Relaxed structures: SiMoN2F4

In SiMoN2F4, every F atom was replaced by H, Cl or Br. Each began in the structure of SiMoN2F4, and the atoms and the lattice relaxed within its symmetry.

SiMoN2F4 (Amm2), unstable to distortion according to a learned potential, relaxed in rev-vdW-DF2 (VASP):
{"group": "Amm2", "cell": {"a": 5.652, "b": 8.348, "c": 5.145}, "sites": [["F", "4d", 0, 0.1805, 0.6], ["F", "4e", 0.5, 0.1519, 0.3869], ["Mo", "2a", 0, 0, 0.8142], ["N", "4c", 0.253, 0, 0.0082], ["Si", "2b", 0.5, 0, 0.1957]]}
